Relaxed structures from a DFT study of I on As's site in InAs (F-43m)

They can include metastable forms and reference structures, such as a clean host or a free molecule. Learned potentials proposed many of the starting structures, and made any amorphous part.

A periodic cell (As26IIn27, charge +2), relaxed in r2SCAN+rVV10:
54
Lattice="9.1235 0 -9.1235 0 9.1235 -9.1235 9.1235 9.1235 0" pbc="T T T"
I 10.635 10.6 -16.739
As 13.718 13.713 -16.662
As 16.698 16.693 -16.688
As 10.608 7.575 -13.663
As 7.589 10.608 -13.668
As 10.712 13.712 -13.654
As 16.729 13.71 -13.68
As 13.7 16.747 -13.672
As 13.722 10.705 -13.65
In 6.09 6.103 -12.16
In 6.083 12.16 -12.163
In 9.147 9.146 -12.13
In 12.165 12.162 -12.105
As 10.585 4.586 -10.678
As 4.576 10.607 -10.662
As 16.688 10.693 -10.686
As 7.597 13.68 -10.652
As 10.681 16.693 -10.673
As 7.6 7.621 -10.649
As 13.683 7.59 -10.649
As 10.65 10.643 -10.618
As 13.693 13.711 -10.642
In 9.13 6.135 -9.119
In 6.115 9.145 -9.105
In 12.173 9.111 -9.13
In 9.113 12.171 -9.134
In 15.157 12.151 -9.117
In 12.143 15.172 -9.101
As 7.573 4.583 -7.666
As 4.583 7.575 -7.644
As 10.646 7.617 -7.604
As 7.627 10.642 -7.601
As 13.658 10.64 -7.607
As 10.642 13.65 -7.605
In 3.054 3.049 -6.072
In 6.082 6.077 -6.083
In 12.17 6.145 -6.079
In 9.118 9.112 -6.08
In 15.178 9.148 -6.099
In 6.142 12.162 -6.085
In 9.148 15.174 -6.102
In 8.904 3.299 -5.852
In 3.279 8.915 -5.847
As 4.57 4.556 -4.561
As 7.602 7.588 -4.569
As 10.639 10.64 -4.593
In 12.146 9.147 -3.074
In 9.134 12.153 -3.092
In 3.05 6.074 -3.045
In 9.117 6.075 -3.045
In 6.083 9.1 -3.048
In 3.266 3.293 -0.217
In 8.889 8.904 -0.234
In 6.082 6.077 -0.009

A periodic cell (As26IIn27), relaxed in r2SCAN+rVV10:
54
Lattice="9.1235 0 -9.1235 0 9.1235 -9.1235 9.1235 9.1235 0" pbc="T T T"
As 13.698 13.759 -16.643
As 16.693 16.777 -16.63
In 9.368 11.662 -15.484
In 6.064 9.218 -15.078
As 10.513 13.577 -13.845
As 10.545 7.67 -13.65
As 13.683 10.722 -13.653
As 7.601 10.778 -13.667
As 16.722 13.718 -13.666
As 13.663 16.727 -13.665
In 12.097 6.167 -12.151
In 12.075 12.278 -12.193
In 6.06 6.107 -12.13
In 9.01 9.232 -12.119
In 15.188 9.162 -12.143
As 10.599 16.544 -10.784
As 4.6 10.621 -10.708
As 10.557 4.636 -10.649
As 7.583 7.615 -10.611
As 13.659 7.646 -10.619
As 10.633 10.689 -10.644
As 16.696 10.713 -10.632
As 7.537 13.719 -10.614
As 13.692 13.664 -10.637
In 15.2 6.158 -9.071
In 6.058 9.121 -9.087
In 12.167 9.21 -9.104
In 9.091 12.194 -9.139
In 12.153 15.184 -9.129
In 6.127 3.155 -9.016
In 9.057 6.119 -9.026
I 2.229 9.992 -8.319
As 4.663 7.451 -7.584
As 10.656 7.65 -7.605
As 7.601 10.644 -7.604
As 13.706 10.687 -7.572
As 10.632 13.673 -7.597
As 7.757 4.484 -7.456
In 3.053 3.066 -6.056
In 0.017 6.077 -6.09
In 9.107 9.116 -6.071
In 6.12 12.169 -6.085
In 6.162 5.972 -6.045
In 12.074 6.107 -6.011
In 3.326 8.853 -5.83
As 10.64 10.64 -4.567
As 4.506 4.615 -4.511
As 7.569 7.623 -4.543
In 9.061 5.943 -3.163
In 6.06 3.068 -3.055
In 9.134 12.157 -3.065
In 12.117 9.098 -3.03
In 3.341 3.388 -0.297
In 8.876 8.832 -0.29

A periodic cell (As26IIn27, charge +1, atomic moments summing to 0.7 μB), relaxed in r2SCAN+rVV10:
54
Lattice="9.1235 0 -9.1235 0 9.1235 -9.1235 9.1235 9.1235 0" pbc="T T T"
I 10.636 10.59 -16.752
As 13.718 13.7 -16.679
As 16.697 16.671 -16.695
As 10.616 7.561 -13.67
As 7.594 10.596 -13.68
As 13.722 10.692 -13.666
As 10.715 13.697 -13.671
As 16.734 13.693 -13.68
As 13.703 16.726 -13.679
In 6.097 6.092 -12.161
In 6.09 12.144 -12.175
In 9.127 15.187 -12.181
In 9.147 9.13 -12.148
In 12.173 12.154 -12.117
As 10.601 4.584 -10.682
As 7.608 7.613 -10.655
As 13.692 7.586 -10.658
As 4.581 10.6 -10.672
As 16.702 10.681 -10.689
As 7.603 13.668 -10.665
As 10.692 16.673 -10.688
As 10.652 10.632 -10.632
As 13.704 13.689 -10.65
In 9.132 6.124 -9.131
In 6.115 9.135 -9.12
In 12.18 9.109 -9.137
In 15.169 12.139 -9.123
In 9.122 12.165 -9.14
In 6.086 15.186 -9.144
In 12.156 15.16 -9.114
As 7.584 4.575 -7.67
As 4.595 7.563 -7.654
As 10.652 7.61 -7.614
As 7.627 10.635 -7.612
As 13.671 10.624 -7.609
As 10.652 13.641 -7.609
In 3.065 3.04 -6.079
In 6.09 6.068 -6.094
In 12.177 6.132 -6.09
In 9.127 9.112 -6.089
In 15.185 9.124 -6.101
In 6.144 12.16 -6.091
In 9.149 15.163 -6.104
In 8.921 3.266 -5.881
In 3.277 8.902 -5.867
As 4.582 4.549 -4.567
As 7.611 7.582 -4.58
As 10.651 10.632 -4.595
In 3.06 6.066 -3.056
In 6.092 9.101 -3.058
In 12.156 9.13 -3.079
In 9.144 12.149 -3.091
In 3.258 3.268 -0.219
In 8.888 8.874 -0.249

A periodic cell (As63IIn64, charge +2), relaxed in r2SCAN+rVV10:
128
Lattice="-12.1647 0 12.1647 0 12.1647 12.1647 -12.1647 12.1647 0" pbc="T T T"
In -6.095 3.051 3.049
In -3.068 6.109 3.046
In -6.056 9.097 3.049
In -9.113 6.069 3.05
In -0.248 3.306 3.292
In -8.872 11.928 3.292
As -4.561 4.561 4.561
As -7.601 7.6 4.562
As -10.676 10.609 4.599
As -13.716 13.653 4.596
In -3.066 3.049 6.108
In -9.114 3.051 6.068
In -6.08 6.081 6.083
In -0.004 6.11 6.111
In -15.203 9.133 6.082
In -9.112 9.097 6.107
In -3.043 9.116 6.083
In -12.147 12.182 6.126
In -6.053 12.153 6.109
In -9.127 15.201 6.134
As -7.602 4.561 7.602
As -10.661 7.605 7.601
As -4.561 7.599 7.602
As -13.684 10.65 7.604
As -7.599 10.641 7.605
As -16.725 13.669 7.603
As -10.638 13.688 7.638
As -13.684 16.727 7.604
In -6.056 3.048 9.098
In -15.207 6.092 9.121
In -9.116 6.109 9.095
In -3.042 6.082 9.121
In -18.246 9.133 9.125
In -12.162 9.136 9.127
In -6.079 9.116 9.121
In -0.009 9.097 9.097
In -15.196 12.17 9.132
In -9.11 12.154 9.137
In -3.068 12.153 9.094
In -12.172 15.217 9.137
In -6.087 15.206 9.13
In -9.122 18.244 9.135
As -10.688 4.602 10.604
As -13.69 7.615 10.637
As -7.601 7.602 10.644
As -16.725 10.65 10.643
As -10.643 10.647 10.646
As -4.562 10.641 10.642
As -19.733 13.653 10.611
As -13.68 13.686 10.649
As -7.603 13.688 10.646
As -16.725 16.727 10.645
As -10.64 16.725 10.647
As -13.685 19.765 10.643
In -8.873 3.305 11.915
In -0.251 11.925 11.912
In -12.156 6.137 12.171
In -6.053 6.11 12.159
In -15.201 9.137 12.165
In -9.112 9.137 12.155
In -3.066 9.097 12.156
In -18.203 12.182 12.18
In -12.16 12.168 12.168
In -6.094 12.154 12.153
In -15.192 15.217 12.156
In -9.126 15.202 12.168
In -3.09 15.2 12.17
In -12.174 18.234 12.155
In -6.093 18.243 12.164
In -9.136 21.248 12.178
As -13.723 4.602 13.639
As -16.727 7.605 13.665
As -10.642 7.636 13.686
As -19.73 10.609 13.651
As -13.682 10.647 13.684
As -7.603 10.647 13.687
I -22.807 13.678 13.686
As -16.692 13.688 13.69
As -10.643 13.685 13.685
As -4.593 13.687 13.681
As -13.681 16.725 13.688
As -7.604 16.724 13.682
As -19.727 16.767 13.731
As -10.643 19.735 13.685
As -16.723 19.769 13.705
As -13.72 22.773 13.72
In -9.128 6.137 15.2
In -12.173 9.137 15.215
In -6.084 9.136 15.206
In -15.191 12.155 15.216
In -9.126 12.168 15.202
In -3.082 12.181 15.192
In -18.195 15.201 15.201
In -12.16 15.202 15.202
In -15.193 18.244 15.206
In -12.149 21.249 15.193
As -13.684 7.601 16.726
As -16.723 10.641 16.727
As -10.641 10.647 16.724
As -13.682 13.688 16.724
As -7.605 13.685 16.723
As -16.719 16.739 16.734
As -10.646 16.725 16.723
As -19.758 19.779 16.735
As -13.685 19.774 16.729
As -16.724 22.814 16.728
As -19.723 13.729 16.77
As -22.762 16.767 16.767
In -9.123 9.136 18.244
In -12.175 12.154 18.233
In -6.089 12.169 18.239
In -15.198 15.207 18.239
In -12.163 18.244 18.235
In -18.241 18.257 18.252
As -10.647 13.687 19.734
As -13.686 10.641 19.764
As -16.725 13.703 19.767
As -19.758 16.738 19.774
As -13.691 16.738 19.762
As -22.788 19.769 19.77
As -16.724 19.781 19.769
As -19.765 22.813 19.767
In -9.137 12.181 21.245
In -12.158 15.2 21.237
As -13.727 13.73 22.765
As -16.73 16.738 22.801
As -19.764 19.774 22.807
As -22.773 22.773 22.772

A periodic cell (As26IIn27, charge +2), relaxed in HSE06:
54
Lattice="9.1235 0 -9.1235 0 9.1235 -9.1235 9.1235 9.1235 0" pbc="T T T"
I 10.638 10.605 -16.734
As 13.717 13.714 -16.672
As 16.7 16.696 -16.695
As 10.613 7.576 -13.662
As 7.585 10.613 -13.665
As 13.722 10.695 -13.651
As 10.702 13.714 -13.654
As 16.728 13.707 -13.68
As 13.696 16.743 -13.676
In 6.088 6.102 -12.161
In 9.144 9.142 -12.132
In 12.165 12.161 -12.112
As 10.595 4.587 -10.677
As 4.581 10.613 -10.666
As 16.691 10.686 -10.683
As 10.676 16.696 -10.673
As 7.601 7.62 -10.648
As 13.682 7.595 -10.644
As 10.651 10.645 -10.624
As 7.602 13.677 -10.646
As 13.693 13.707 -10.644
In 9.13 6.13 -9.121
In 6.113 9.142 -9.108
In 12.169 9.115 -9.126
In 9.119 12.167 -9.128
In 15.163 12.154 -9.118
In 12.147 15.175 -9.106
As 7.574 4.586 -7.656
As 4.585 7.575 -7.638
As 10.646 7.614 -7.604
As 7.621 10.644 -7.6
As 13.668 10.641 -7.608
As 10.644 13.662 -7.604
In 3.047 3.042 -6.079
In 6.081 6.077 -6.079
In 12.168 6.138 -6.082
In 9.122 9.117 -6.083
In 15.179 9.143 -6.098
In 6.135 12.162 -6.085
In 9.143 15.176 -6.1
In 8.893 3.301 -5.844
In 3.284 8.904 -5.841
As 4.562 4.553 -4.565
As 7.606 7.594 -4.571
As 10.64 10.642 -4.583
In 12.149 9.142 -3.072
In 9.131 12.155 -3.087
In 6.083 3.043 -3.042
In 3.051 6.077 -3.044
In 9.114 6.077 -3.043
In 6.083 9.099 -3.045
In 3.277 3.299 -0.231
In 8.884 8.898 -0.241
In 6.083 6.077 -0.011

A periodic cell (As26IIn27, charge +1, net moment 1 μB), relaxed in HSE06:
54
Lattice="9.1235 0 -9.1235 0 9.1235 -9.1235 9.1235 9.1235 0" pbc="T T T"
I 10.638 10.6 -16.751
As 13.718 13.702 -16.687
As 16.702 16.676 -16.695
As 10.618 7.566 -13.67
As 7.592 10.601 -13.676
As 13.721 10.681 -13.668
As 10.702 13.699 -13.671
As 16.734 13.688 -13.684
As 13.703 16.723 -13.682
In 6.095 6.085 -12.165
In 6.09 12.15 -12.177
In 9.126 15.19 -12.178
In 9.144 9.128 -12.147
In 12.172 12.154 -12.126
As 10.607 4.583 -10.683
As 7.608 7.608 -10.656
As 13.69 7.588 -10.655
As 4.586 10.604 -10.676
As 16.706 10.675 -10.684
As 7.607 13.667 -10.66
As 13.702 13.684 -10.651
As 10.69 16.677 -10.684
As 10.654 10.634 -10.638
In 9.133 6.12 -9.132
In 6.115 9.131 -9.124
In 12.178 9.112 -9.134
In 15.175 12.143 -9.125
In 9.127 12.161 -9.136
In 6.09 15.19 -9.142
In 12.159 15.161 -9.119
As 7.584 4.58 -7.661
As 4.595 7.565 -7.65
As 10.652 7.607 -7.612
As 7.623 10.635 -7.611
As 13.68 10.629 -7.61
As 10.653 13.65 -7.61
In 3.057 3.034 -6.084
In 6.088 6.069 -6.091
In 12.175 6.126 -6.089
In 9.131 9.115 -6.089
In 15.187 9.12 -6.099
In 6.138 12.157 -6.091
In 9.146 15.162 -6.102
In 8.911 3.271 -5.874
In 3.279 8.894 -5.864
As 4.574 4.548 -4.57
As 7.612 7.586 -4.58
As 10.653 10.632 -4.585
In 3.056 6.069 -3.057
In 6.093 9.102 -3.054
In 12.161 9.123 -3.078
In 9.14 12.148 -3.089
In 8.886 8.867 -0.252
In 3.266 3.272 -0.229

A periodic cell (As26IIn27), relaxed in HSE06:
54
Lattice="9.1235 0 -9.1235 0 9.1235 -9.1235 9.1235 9.1235 0" pbc="T T T"
As 13.697 13.76 -16.649
As 16.691 16.775 -16.634
In 9.372 11.662 -15.492
In 6.067 9.222 -15.088
As 10.505 13.576 -13.841
As 7.605 10.774 -13.674
As 16.719 13.715 -13.667
As 13.667 16.727 -13.677
As 10.552 7.663 -13.649
As 13.683 10.72 -13.646
In 12.106 6.157 -12.153
In 12.068 12.275 -12.195
In 6.059 6.106 -12.131
In 9.018 9.23 -12.129
In 15.196 9.16 -12.146
As 10.602 16.576 -10.755
As 4.591 10.623 -10.694
As 10.562 4.636 -10.646
As 7.594 7.613 -10.616
As 13.661 7.648 -10.621
As 10.632 10.687 -10.644
As 16.694 10.717 -10.631
As 7.543 13.719 -10.625
As 13.692 13.654 -10.639
In 15.202 6.153 -9.077
In 6.061 9.119 -9.091
In 12.159 9.201 -9.099
In 9.092 12.195 -9.141
In 12.156 15.182 -9.131
In 6.127 3.152 -9.014
In 9.054 6.109 -9.023
I 2.224 9.996 -8.316
As 4.644 7.473 -7.586
As 10.648 7.641 -7.598
As 7.603 10.645 -7.607
As 13.7 10.687 -7.575
As 10.634 13.675 -7.598
As 7.751 4.482 -7.454
In 3.052 3.069 -6.056
In 6.154 5.981 -6.064
In 0.015 6.078 -6.09
In 9.104 9.116 -6.067
In 6.114 12.167 -6.087
In 12.07 6.098 -6.008
In 3.308 8.872 -5.839
As 10.642 10.641 -4.567
As 4.521 4.612 -4.515
As 7.572 7.608 -4.545
In 6.065 3.056 -3.054
In 9.085 5.958 -3.149
In 9.135 12.16 -3.063
In 12.121 9.1 -3.031
In 3.323 3.369 -0.28
In 8.884 8.859 -0.266

A periodic cell (As26IIn27, charge +2), relaxed in DD-RSH-CAM:
54
Lattice="9.1235 0 -9.1235 0 9.1235 -9.1235 9.1235 9.1235 0" pbc="T T T"
I 10.635 10.6 -16.739
As 13.718 13.713 -16.662
As 16.698 16.693 -16.688
As 10.608 7.575 -13.663
As 7.589 10.608 -13.668
As 10.712 13.712 -13.654
As 16.729 13.71 -13.68
As 13.7 16.747 -13.672
As 13.722 10.705 -13.65
In 6.09 6.103 -12.16
In 6.083 12.16 -12.163
In 9.147 9.146 -12.13
In 12.165 12.162 -12.105
As 10.585 4.586 -10.678
As 4.576 10.607 -10.662
As 16.688 10.693 -10.686
As 7.597 13.68 -10.652
As 10.681 16.693 -10.673
As 7.6 7.621 -10.649
As 13.683 7.59 -10.649
As 10.65 10.643 -10.618
As 13.693 13.711 -10.642
In 9.13 6.135 -9.119
In 6.115 9.145 -9.105
In 12.173 9.111 -9.13
In 9.113 12.171 -9.134
In 15.157 12.151 -9.117
In 12.143 15.172 -9.101
As 7.573 4.583 -7.666
As 4.583 7.575 -7.644
As 10.646 7.617 -7.604
As 7.627 10.642 -7.601
As 13.658 10.64 -7.607
As 10.642 13.65 -7.605
In 3.054 3.049 -6.072
In 6.082 6.077 -6.083
In 12.17 6.145 -6.079
In 9.118 9.112 -6.08
In 15.178 9.148 -6.099
In 6.142 12.162 -6.085
In 9.148 15.174 -6.102
In 8.904 3.299 -5.852
In 3.279 8.915 -5.847
As 4.57 4.556 -4.561
As 7.602 7.588 -4.569
As 10.639 10.64 -4.593
In 12.146 9.147 -3.074
In 9.134 12.153 -3.092
In 3.05 6.074 -3.045
In 9.117 6.075 -3.045
In 6.083 9.1 -3.048
In 3.266 3.293 -0.217
In 8.889 8.904 -0.234
In 6.082 6.077 -0.009

A periodic cell (As26IIn27, charge +1, net moment 1 μB), relaxed in DD-RSH-CAM:
54
Lattice="9.1235 0 -9.1235 0 9.1235 -9.1235 9.1235 9.1235 0" pbc="T T T"
I 10.636 10.599 -16.753
As 13.715 13.701 -16.685
As 16.703 16.677 -16.691
As 10.616 7.569 -13.672
As 7.596 10.6 -13.679
As 13.719 10.684 -13.67
As 10.704 13.697 -13.674
As 16.735 13.688 -13.683
As 13.703 16.723 -13.681
In 6.095 6.085 -12.165
In 6.09 12.144 -12.178
In 9.13 15.191 -12.177
In 9.143 9.129 -12.148
In 12.171 12.155 -12.125
As 10.605 4.583 -10.68
As 7.608 7.609 -10.655
As 13.691 7.586 -10.658
As 4.583 10.603 -10.673
As 16.708 10.678 -10.682
As 7.605 13.668 -10.663
As 13.703 13.685 -10.65
As 10.694 16.679 -10.683
As 10.654 10.633 -10.637
In 9.133 6.12 -9.133
In 6.114 9.132 -9.124
In 12.18 9.111 -9.135
In 15.175 12.143 -9.124
In 9.125 12.162 -9.138
In 6.09 15.19 -9.138
In 12.159 15.16 -9.119
As 7.587 4.579 -7.663
As 4.593 7.568 -7.651
As 10.652 7.608 -7.613
As 7.625 10.635 -7.611
As 13.679 10.628 -7.609
As 10.654 13.648 -7.609
In 3.059 3.035 -6.082
In 6.087 6.068 -6.096
In 12.175 6.127 -6.089
In 9.13 9.114 -6.087
In 15.186 9.121 -6.098
In 6.139 12.158 -6.092
In 9.146 15.161 -6.102
In 8.92 3.261 -5.885
In 3.269 8.902 -5.874
As 4.577 4.55 -4.568
As 7.61 7.585 -4.579
As 10.653 10.632 -4.586
In 3.052 6.069 -3.058
In 6.093 9.105 -3.054
In 12.161 9.123 -3.078
In 9.141 12.148 -3.089
In 3.256 3.263 -0.22
In 8.891 8.871 -0.247

A periodic cell (As26IIn27), relaxed in DD-RSH-CAM:
54
Lattice="9.1235 0 -9.1235 0 9.1235 -9.1235 9.1235 9.1235 0" pbc="T T T"
As 13.695 13.761 -16.642
As 16.693 16.781 -16.627
In 9.389 11.64 -15.51
In 6.069 9.227 -15.084
As 10.493 13.563 -13.858
As 10.545 7.669 -13.651
As 7.616 10.789 -13.684
As 16.718 13.717 -13.666
As 13.667 16.727 -13.678
As 13.68 10.726 -13.645
In 12.098 6.16 -12.152
In 12.063 12.28 -12.198
In 6.058 6.106 -12.129
In 9.015 9.235 -12.131
In 15.195 9.165 -12.144
As 10.599 16.572 -10.757
As 4.588 10.622 -10.693
As 10.555 4.636 -10.644
As 7.595 7.614 -10.616
As 13.661 7.646 -10.622
As 10.634 10.687 -10.646
As 16.694 10.723 -10.627
As 7.54 13.721 -10.623
As 13.692 13.65 -10.639
In 15.202 6.156 -9.07
In 6.058 9.118 -9.09
In 12.162 9.201 -9.1
In 9.092 12.195 -9.143
In 12.156 15.182 -9.133
In 6.131 3.156 -9.008
In 9.051 6.108 -9.017
I 2.231 9.99 -8.324
As 4.643 7.471 -7.584
As 10.65 7.642 -7.6
As 7.605 10.643 -7.608
As 13.704 10.688 -7.576
As 10.635 13.674 -7.6
As 7.767 4.469 -7.44
In 3.054 3.069 -6.056
In 6.159 5.975 -6.064
In 0.016 6.076 -6.091
In 9.104 9.114 -6.068
In 6.117 12.167 -6.087
In 12.065 6.097 -6.005
In 3.303 8.878 -5.841
As 10.644 10.64 -4.569
As 4.518 4.615 -4.513
As 7.569 7.61 -4.543
In 9.084 5.951 -3.155
In 6.065 3.057 -3.055
In 9.135 12.159 -3.065
In 12.12 9.098 -3.029
In 3.318 3.37 -0.275
In 8.885 8.863 -0.262
